Crystal record: Ca2Ta3NbRu6 (I4mm)

This crystal was modelled from CaNb2Ru3 (P4/mmm) by replacing 75% of the Nb by Ta in an ordered pattern.

Structure relaxed by r2SCAN in a DFT program. Relaxed separately: the hybrid HSE12s, PBEsol and the machine-learned potential SevenNet-l3i5.

Computing times, on virtual CPUs of a shared AMD EPYC server
Method | k-points | One run
r2SCAN | 7×7×7 | 1.7 min on 1 CPU
PBEsol | 7×7×7 | 72 s on 1 CPU
HSE12s | 7×7×7 | 65 s on 16 CPUs
SevenNet-l3i5 | n/a | under 1 s on 1 CPU
One run is the wall time to compute the 12-atom cell from scratch, at fixed geometry with those k-points, plus any analysis of its bands, orbitals and charges, which differs between methods.

HSE12s tends to make a metal's bands too wide and its moments too large, so a GGA is often nearer to measurement. HSE12s is a refit of the screened hybrid HSE06, with more exact exchange of half the range. The density of states is a broadened average over interpolated bands, and can be 20% or more from the value at the Fermi level itself.

Property | r2SCAN | HSE12s | PBEsol | SevenNet-l3i5
Formation energy (eV/atom) | −0.317 | n/a | −0.237 | −0.294
Volume per atom (Å³) | 17.18 | 17.03 | 16.80 | 17.40
Bulk modulus (GPa) | 145 | n/a | 153 | 135
Density of states within 0.4 eV of E_F (states/eV per atom) | 0.53 | 0.34 | 0.57 | n/a
Shear modulus (GPa) | 82 | n/a | 81 | 42
Debye temperature from elasticity (K) | 356 | n/a | 352 | 258

It has no band gap in r2SCAN. It has none in HSE12s either.

At 0 K, PBEsol finds no imaginary vibration at the zone centre.

The crystal is tetragonal (I4mm). Its primitive cell in POSCAR format:
Ca2Ta3NbRu6
1.0
-3.1803 3.1803 0
-3.1803 -3.1803 0
3.1803 0 10.1943
Ca Ta Nb Ru
2 3 1 6
Direct
0.0003 0.0003 0.0006
0.5 0.5 0.9999
0.1693 0.1693 0.3385
0.6693 0.6693 0.3386
0.3305 0.3305 0.661
0.8312 0.8312 0.6623
0.2499 0.7499 0.4997
0.7499 0.2499 0.4997
0.1035 0.6035 0.207
0.6035 0.1035 0.207
0.3964 0.8964 0.7928
0.8964 0.3964 0.7928